Relaxed structures: LaScO3

Films of LaScO3 with (001) faces were cut to different thicknesses. Each has the bulk's composition, and bare surfaces. Indices refer to the conventional cell of the ordered crystal (P21/m). The in-plane lattice was held at the bulk's, and all atoms relaxed.

LaScO3 (P21/m), relaxed in HSE06:
{"group": "P2_1/m", "cell": {"a": 6.137, "b": 3.995, "c": 6.774, "beta": 106.87}, "sites": [["La", "2e", 0.4848, 0.25, 0.758], ["O", "2e", 0.0568, 0.25, 0.6342], ["O", "2e", 0.3146, 0.75, 0.8886], ["O", "2e", 0.3311, 0.25, 0.3381], ["Sc", "2e", 0.0028, 0.25, 0.3209]]}

The (001) surface of LaScO3 (P21/m), 6.4 Å film, relaxed in HSE06:
10
Lattice="3.9939 0 0 0 6.1367 0 0 0 17.9812" pbc="T T F"
O 0.998 2.295 6.71
La 2.995 3.335 7.452
Sc 0.998 0.631 7.826
O 2.995 0.981 8.119
O 0.998 4.777 8.063
O 0.998 0.903 9.862
O 2.995 3.244 9.918
Sc 2.995 1.253 10.156
La 0.998 4.686 10.529
O 2.995 5.726 11.272

The (001) surface of LaScO3 (P21/m), 6.4 Å film, relaxed in PBEsol:
10
Lattice="3.9826 0 0 0 6.1068 0 0 0 17.9812" pbc="T T F"
O 0.996 2.293 6.723
La 2.987 3.327 7.463
Sc 0.996 0.628 7.833
O 2.987 0.978 8.121
O 0.996 4.743 8.08
O 0.996 0.897 9.86
O 2.987 3.239 9.901
Sc 2.987 1.247 10.148
La 0.996 4.655 10.518
O 2.987 5.689 11.258

The (001) surface of LaScO3 (P21/m), 6.4 Å film, relaxed in r2SCAN:
10
Lattice="4.0166 0 0 0 6.1352 0 0 0 17.9812" pbc="T T F"
O 1.004 2.297 6.708
La 3.012 3.344 7.444
Sc 1.004 0.632 7.83
O 3.012 0.967 8.115
O 1.004 4.77 8.07
O 1.004 0.916 9.866
O 3.012 3.249 9.911
Sc 3.012 1.252 10.152
La 1.004 4.675 10.537
O 3.012 5.722 11.274

The (001) surface of LaScO3 (P21/m), 6.4 Å film, relaxed in r2SCAN+rVV10:
10
Lattice="4.0172 0 0 0 6.1015 0 0 0 17.9812" pbc="T T F"
O 1.004 2.287 6.706
La 3.013 3.333 7.445
Sc 1.004 0.63 7.832
O 3.013 0.954 8.115
O 1.004 4.738 8.08
O 1.004 0.92 9.867
O 3.013 3.237 9.901
Sc 3.013 1.244 10.15
La 1.004 4.642 10.536
O 3.013 5.688 11.275

The (001) surface of LaScO3 (P21/m), 12.8 Å film, relaxed in HSE06:
20
Lattice="3.9939 0 0 0 6.1367 0 0 0 24.3852" pbc="T T F"
O 0.998 2.333 6.724
La 2.995 3.42 7.422
Sc 0.998 0.707 7.884
O 0.998 4.863 7.966
O 2.995 1.091 8.211
O 0.998 0.976 9.949
O 2.995 3.384 9.927
Sc 2.995 1.395 10.214
La 0.998 4.696 10.606
O 2.995 5.937 11.524
O 0.998 3.968 12.862
La 2.995 5.209 13.779
Sc 0.998 2.374 14.171
O 2.995 2.793 14.436
O 0.998 0.385 14.458
O 0.998 2.678 16.174
O 2.995 5.043 16.419
Sc 2.995 3.061 16.501
La 0.998 0.349 16.964
O 2.995 1.435 17.662

The (001) surface of LaScO3 (P21/m), 12.8 Å film, relaxed in PBEsol:
20
Lattice="3.9826 0 0 0 6.1068 0 0 0 24.3852" pbc="T T F"
O 0.996 2.378 6.779
La 2.987 3.457 7.474
Sc 0.996 0.756 7.939
O 0.996 4.878 8.028
O 2.987 1.136 8.261
O 2.987 3.425 9.938
O 0.996 1.024 9.995
Sc 2.987 1.44 10.259
La 0.996 4.713 10.615
O 2.987 5.928 11.542
O 0.996 3.928 12.843
La 2.987 5.144 13.77
Sc 0.996 2.31 14.127
O 0.996 0.325 14.447
O 2.987 2.726 14.39
O 0.996 2.614 16.124
Sc 2.987 2.995 16.446
O 2.987 4.979 16.357
La 0.996 0.293 16.911
O 2.987 1.372 17.606

The (001) surface of LaScO3 (P21/m), 12.8 Å film, relaxed in r2SCAN:
20
Lattice="4.0166 0 0 0 6.1352 0 0 0 24.3852" pbc="T T F"
O 1.004 2.381 6.741
La 3.012 3.474 7.43
Sc 1.004 0.761 7.914
O 1.004 4.907 7.99
O 3.012 1.125 8.235
O 3.012 3.439 9.922
O 1.004 1.047 9.979
Sc 3.012 1.447 10.243
La 1.004 4.73 10.606
O 3.012 5.968 11.54
O 1.004 3.935 12.845
La 3.012 5.173 13.779
Sc 1.004 2.321 14.143
O 3.012 2.721 14.406
O 1.004 0.329 14.463
O 1.004 2.642 16.15
O 3.012 4.995 16.396
Sc 3.012 3.007 16.471
La 1.004 0.293 16.955
O 3.012 1.387 17.645

The (001) surface of LaScO3 (P21/m), 12.8 Å film, relaxed in r2SCAN+rVV10:
20
Lattice="4.0172 0 0 0 6.1015 0 0 0 24.3852" pbc="T T F"
O 1.004 2.435 6.78
La 3.013 3.529 7.465
Sc 1.004 0.832 7.966
O 1.004 4.947 8.034
O 3.013 1.182 8.289
O 3.013 3.501 9.935
O 1.004 1.129 10.031
Sc 3.013 1.516 10.297
La 1.004 4.763 10.616
O 3.013 5.989 11.576
O 1.004 3.86 12.81
La 3.013 5.085 13.769
Sc 1.004 2.231 14.088
O 3.013 2.618 14.354
O 1.004 0.246 14.45
O 1.004 2.564 16.096
Sc 3.013 2.915 16.419
O 3.013 4.901 16.351
La 1.004 0.218 16.92
O 3.013 1.312 17.606

The (001) surface of LaScO3 (P21/m), 19.2 Å film, relaxed in HSE06:
30
Lattice="3.9939 0 0 0 6.1367 0 0 0 30.7892" pbc="T T F"
O 0.998 2.34 6.7
La 2.995 3.424 7.399
Sc 0.998 0.71 7.857
O 0.998 4.866 7.945
O 2.995 1.095 8.181
O 0.998 0.975 9.92
O 2.995 3.383 9.906
Sc 2.995 1.395 10.183
La 0.998 4.695 10.588
O 2.995 5.932 11.482
O 0.998 4.004 12.869
La 2.995 5.299 13.746
Sc 0.998 2.463 14.228
O 0.998 0.481 14.365
O 2.995 2.906 14.525
O 0.998 2.747 16.264
O 2.995 5.172 16.424
Sc 2.995 3.19 16.561
La 0.998 0.354 17.043
O 2.995 1.648 17.921
O 0.998 5.857 19.307
La 2.995 0.957 20.201
Sc 0.998 4.258 20.606
O 0.998 2.27 20.883
O 2.995 4.677 20.869
O 0.998 4.557 22.608
O 2.995 0.787 22.844
Sc 2.995 4.943 22.932
La 0.998 2.228 23.39
O 2.995 3.313 24.09

The (001) surface of LaScO3 (P21/m), 19.2 Å film, relaxed in PBEsol:
30
Lattice="3.9826 0 0 0 6.1068 0 0 0 30.7892" pbc="T T F"
O 0.996 2.37 6.772
La 2.987 3.448 7.47
Sc 0.996 0.742 7.928
O 0.996 4.865 8.027
O 2.987 1.125 8.245
O 2.987 3.41 9.943
O 0.996 1.008 9.981
Sc 2.987 1.426 10.241
La 0.996 4.703 10.624
O 2.987 5.918 11.519
O 0.996 4.003 12.891
La 2.987 5.273 13.771
Sc 0.996 2.449 14.234
O 0.996 0.47 14.391
O 2.987 2.888 14.527
O 0.996 2.737 16.262
O 2.987 5.156 16.398
Sc 2.987 3.176 16.555
La 0.996 0.352 17.018
O 2.987 1.623 17.898
O 0.996 5.814 19.27
La 2.987 0.922 20.165
Sc 0.996 4.199 20.548
O 0.996 2.215 20.846
O 2.987 4.617 20.808
O 0.996 4.5 22.544
O 2.987 0.76 22.762
Sc 2.987 4.883 22.861
La 0.996 2.177 23.319
O 2.987 3.255 24.017

The (001) surface of LaScO3 (P21/m), 19.2 Å film, relaxed in r2SCAN:
30
Lattice="4.0166 0 0 0 6.1352 0 0 0 30.7892" pbc="T T F"
O 1.004 2.375 6.709
La 3.012 3.467 7.402
Sc 1.004 0.749 7.878
O 1.004 4.896 7.966
O 3.012 1.117 8.195
O 1.004 1.033 9.94
O 3.012 3.426 9.905
Sc 3.012 1.434 10.201
La 1.004 4.721 10.591
O 3.012 5.958 11.492
O 1.004 4.009 12.87
La 3.012 5.303 13.755
Sc 1.004 2.462 14.228
O 1.004 0.475 14.381
O 3.012 2.884 14.524
O 1.004 2.768 16.266
O 3.012 5.177 16.408
Sc 3.012 3.19 16.561
La 1.004 0.348 17.034
O 3.012 1.642 17.919
O 1.004 5.828 19.297
La 3.012 0.93 20.198
Sc 1.004 4.217 20.589
O 3.012 4.618 20.849
O 1.004 2.226 20.885
O 1.004 4.534 22.594
O 3.012 0.755 22.823
Sc 3.012 4.902 22.911
La 1.004 2.185 23.388
O 3.012 3.276 24.08

The (001) surface of LaScO3 (P21/m), 19.2 Å film, relaxed in r2SCAN+rVV10:
30
Lattice="4.0172 0 0 0 6.1015 0 0 0 30.7892" pbc="T T F"
O 1.004 2.46 6.765
La 3.013 3.552 7.456
Sc 1.004 0.849 7.944
O 1.004 4.964 8.029
O 3.013 1.203 8.261
O 3.013 3.517 9.937
O 1.004 1.144 10.006
Sc 3.013 1.531 10.267
La 1.004 4.785 10.623
O 3.013 6.011 11.541
O 1.004 3.997 12.874
La 3.013 5.282 13.777
Sc 1.004 2.449 14.226
O 1.004 0.465 14.403
O 3.013 2.852 14.525
O 1.004 2.768 16.265
O 3.013 5.156 16.386
Sc 3.013 3.171 16.563
La 1.004 0.338 17.012
O 3.013 1.623 17.915
O 1.004 5.71 19.248
La 3.013 0.835 20.166
Sc 1.004 4.09 20.522
O 3.013 4.476 20.784
O 1.004 2.104 20.852
O 1.004 4.417 22.528
O 3.013 0.656 22.76
Sc 3.013 4.771 22.845
La 1.004 2.069 23.333
O 3.013 3.16 24.024
